Crystal record: V3Mo13 (Amm2)

The starting structure is a calculated one from the Alexandria database (agm005533233).

Method
r2SCAN: meta-GGA DFT (our DFT code), gave the structure
HSE06: hybrid DFT (our DFT code), at the r2SCAN geometry
PBEsol: plane-wave DFT (our DFT code), relaxed for itself
PET-MAD-S 1.6: machine-learned potential, relaxed for itself

Computing times, on virtual CPUs of a shared Intel Xeon server
Method | k-points | One run
r2SCAN (our DFT code) | 3×6×6 | 3.8 min on 1 CPU
r2SCAN (GPAW) | 3×6×6 | not given
PBEsol (our DFT code) | 3×6×6 | 2 min on 1 CPU
mBEEF (VASP) | 3×6×6 | not given
r2SCAN+SOC (our DFT code) | 3×6×6 | 5.8 min on 2 CPUs
HSE06 (our DFT code) | 3×6×6 | 2.3 min on 8 CPUs
PET-MAD-S 1.6 | n/a | under 1 s on 1 CPU
One run is the wall time to compute the 16-atom cell from scratch, at fixed geometry with those k-points, plus any analysis of its bands, orbitals and charges, which differs between methods.

HSE06 tends to make a metal's bands too wide and its moments too large, so a GGA is often nearer to measurement. The density of states is a broadened average over interpolated bands, and can be 20% or more from the value at the Fermi level itself.

Properties
Formation energy (eV/atom): r2SCAN gives −0.081, PBEsol gives −0.077, PET-MAD-S 1.6 gives −0.086
Volume per atom (Å³): r2SCAN gives 15.17, PBEsol gives 14.87, PET-MAD-S 1.6 gives 15.22
Bulk modulus (GPa): PET-MAD-S 1.6 gives 181
Density of states within 0.4 eV of E_F (states/eV per atom): r2SCAN gives 0.53, HSE06 gives 0.44, PBEsol gives 0.57
Highest phonon at Γ (cm⁻¹): PBEsol gives 289, PET-MAD-S 1.6 gives 249

It has no band gap in r2SCAN, and the states at the Fermi level are mainly Mo d and V d. It has none in HSE06 either.

Stability
At 0 K, PBEsol finds no imaginary vibration at the zone centre.

Structure
The crystal is orthorhombic, Amm2 (No. 38), with a = 8.791 Å, b = 6.241 Å, c = 8.849 Å. Its sites are V 2a (0, 0, 0.000), 4c (0.248, 0, 0.753); Mo 2a (0, 0, 0.504), 2b (1/2, 0, 0.504), 2b (1/2, 0, 0.999), 4c (0.249, 0, 0.251), 4d (0, 0.253, 0.252), 4e (1/2, 0.252, 0.252), 8f (0.248, 0.249, 0.002).